Relaxed structures: LaGe3

The amount of Si in LaGe3 was varied, by putting it in place of one Ge atom (12-fold site) in cells of 48 and 12 atoms. In each cell the atoms and the lattice relaxed.

LaGe3 (R-3m), relaxed in PBEsol+D3(BJ) (VASP):
{"group": "R-3m", "cell": {"a": 6.25, "c": 21.427}, "sites": [["Ge", "9e", 0, 0.5, 0], ["Ge", "18h", 0.0525, 0.5262, 0.2243], ["La", "3a", 0, 0, 0], ["La", "6c", 0, 0, 0.2156]]}

LaGe3 (R-3m), relaxed in HSE06 (our DFT code):
{"group": "R-3m", "cell": {"a": 6.407, "c": 22.012}, "sites": [["Ge", "9e", 0, 0.5, 0], ["Ge", "18h", 0.0588, 0.5294, 0.2241], ["La", "3a", 0, 0, 0], ["La", "6c", 0, 0, 0.2154]]}

Si substituting for Ge (12-fold site) in LaGe3 (R-3m), 2.78% Si, relaxed in r2SCAN (our DFT code) (doubtful: the k-mesh, or the interpolation on it, may be too coarse):
{"group": "C2/m", "cell": {"a": 16.403, "b": 12.877, "c": 10.443, "beta": 107.74}, "sites": [["Ge", "2c", 0, 0, 0.5], ["Ge", "4e", 0.25, 0.25, 0], ["Ge", "4i", 0.2399, 0.5, 0.3046], ["Ge", "4i", 0.2403, 0, 0.3068], ["Ge", "8j", 0.0122, 0.2499, 0.1926], ["Ge", "8j", 0.091, 0.3521, 0.0117], ["Ge", "8j", 0.0914, 0.1474, 0.0109], ["Ge", "8j", 0.124, 0.378, 0.7459], ["Ge", "8j", 0.125, 0.1221, 0.7485], ["Ge", "8j", 0.1557, 0.3981, 0.4884], ["Ge", "8j", 0.1595, 0.1022, 0.4888], ["La", "4h", 0, 0.2506, 0.5], ["La", "4i", 0.0342, 0.5, 0.2173], ["La", "4i", 0.0348, 0, 0.2166], ["La", "4i", 0.2494, 0.5, 0.9984], ["La", "8j", 0.2172, 0.2499, 0.2847], ["Si", "2d", 0, 0.5, 0.5]]}

Si substituting for Ge (12-fold site) in LaGe3 (R-3m), 2.78% Si, relaxed in PBEsol (our DFT code):
{"group": "C2/m", "cell": {"a": 16.215, "b": 12.679, "c": 10.3, "beta": 107.93}, "sites": [["Ge", "2c", 0, 0, 0.5], ["Ge", "4e", 0.25, 0.25, 0], ["Ge", "4i", 0.2376, 0.5, 0.3029], ["Ge", "4i", 0.2381, 0, 0.3038], ["Ge", "8j", 0.0126, 0.25, 0.1964], ["Ge", "8j", 0.0921, 0.3547, 0.013], ["Ge", "8j", 0.0924, 0.1454, 0.0126], ["Ge", "8j", 0.1245, 0.3763, 0.7481], ["Ge", "8j", 0.125, 0.1242, 0.7497], ["Ge", "8j", 0.1554, 0.3959, 0.4874], ["Ge", "8j", 0.1582, 0.1045, 0.4875], ["La", "4h", 0, 0.251, 0.5], ["La", "4i", 0.0334, 0.5, 0.2177], ["La", "4i", 0.0341, 0, 0.2165], ["La", "4i", 0.2498, 0.5, 0.9992], ["La", "8j", 0.2167, 0.25, 0.2845], ["Si", "2d", 0, 0.5, 0.5]]}

Si substituting for Ge (12-fold site) in LaGe3 (R-3m), 2.78% Si, relaxed in HSE06 (our DFT code):
{"group": "C2/m", "cell": {"a": 16.427, "b": 12.799, "c": 10.43, "beta": 108.18}, "sites": [["Ge", "2c", 0, 0, 0.5], ["Ge", "4e", 0.25, 0.25, 0], ["Ge", "4i", 0.2396, 0.5, 0.3036], ["Ge", "4i", 0.2397, 0, 0.3056], ["Ge", "8j", 0.0126, 0.25, 0.1933], ["Ge", "8j", 0.0913, 0.3532, 0.0123], ["Ge", "8j", 0.0917, 0.1467, 0.0114], ["Ge", "8j", 0.1241, 0.3784, 0.7458], ["Ge", "8j", 0.1249, 0.1219, 0.7482], ["Ge", "8j", 0.1555, 0.3974, 0.4882], ["Ge", "8j", 0.159, 0.1029, 0.4884], ["La", "4h", 0, 0.251, 0.5], ["La", "4i", 0.0343, 0.5, 0.2174], ["La", "4i", 0.035, 0, 0.2164], ["La", "4i", 0.2496, 0.5, 0.9984], ["La", "8j", 0.217, 0.2499, 0.2847], ["Si", "2d", 0, 0.5, 0.5]]}

Si substituting for Ge (12-fold site) in LaGe3 (R-3m), 11.1% Si, relaxed in r2SCAN (our DFT code) (doubtful: the k-mesh, or the interpolation on it, may be too coarse):
{"group": "C2/m", "cell": {"a": 11.102, "b": 6.437, "c": 8.15, "beta": 116.59}, "sites": [["Ge", "4e", 0.25, 0.25, 0], ["Ge", "4i", 0.1928, 0.5, 0.6728], ["Ge", "8j", 0.0112, 0.2968, 0.3233], ["La", "2a", 0, 0, 0], ["La", "4i", 0.2152, 0, 0.6482], ["Si", "2b", 0, 0.5, 0]]}

Si substituting for Ge (12-fold site) in LaGe3 (R-3m), 11.1% Si, relaxed in PBEsol (our DFT code):
{"group": "C2/m", "cell": {"a": 10.938, "b": 6.334, "c": 8.064, "beta": 116.61}, "sites": [["Ge", "4e", 0.25, 0.25, 0], ["Ge", "4i", 0.196, 0.5, 0.6725], ["Ge", "8j", 0.0124, 0.2923, 0.3234], ["La", "2a", 0, 0, 0], ["La", "4i", 0.2156, 0, 0.6486], ["Si", "2b", 0, 0.5, 0]]}

Si substituting for Ge (12-fold site) in LaGe3 (R-3m), 11.1% Si, relaxed in PBEsol+D3(BJ) (VASP):
{"group": "C2/m", "cell": {"a": 10.779, "b": 6.245, "c": 7.946, "beta": 116.66}, "sites": [["Ge", "4e", 0.25, 0.25, 0], ["Ge", "4i", 0.1973, 0.5, 0.6726], ["Ge", "8j", 0.013, 0.2905, 0.3231], ["La", "2a", 0, 0, 0], ["La", "4i", 0.215, 0, 0.6477], ["Si", "2b", 0, 0.5, 0]]}

Si substituting for Ge (12-fold site) in LaGe3 (R-3m), 11.1% Si, relaxed in r2SCAN+D3(BJ) (GPAW):
{"group": "C2/m", "cell": {"a": 11.021, "b": 6.384, "c": 8.111, "beta": 116.63}, "sites": [["Ge", "4e", 0.25, 0.25, 0], ["Ge", "4i", 0.1937, 0.5, 0.6729], ["Ge", "8j", 0.0112, 0.2959, 0.323], ["La", "2a", 0, 0, 0], ["La", "4i", 0.2153, 0, 0.6482], ["Si", "2b", 0, 0.5, 0]]}

Si substituting for Ge (12-fold site) in LaGe3 (R-3m), 11.1% Si, relaxed in HSE06 (our DFT code):
{"group": "C2/m", "cell": {"a": 11.061, "b": 6.405, "c": 8.143, "beta": 116.6}, "sites": [["Ge", "4e", 0.25, 0.25, 0], ["Ge", "4i", 0.1938, 0.5, 0.6724], ["Ge", "8j", 0.0116, 0.2951, 0.3236], ["La", "2a", 0, 0, 0], ["La", "4i", 0.2155, 0, 0.6482], ["Si", "2b", 0, 0.5, 0]]}
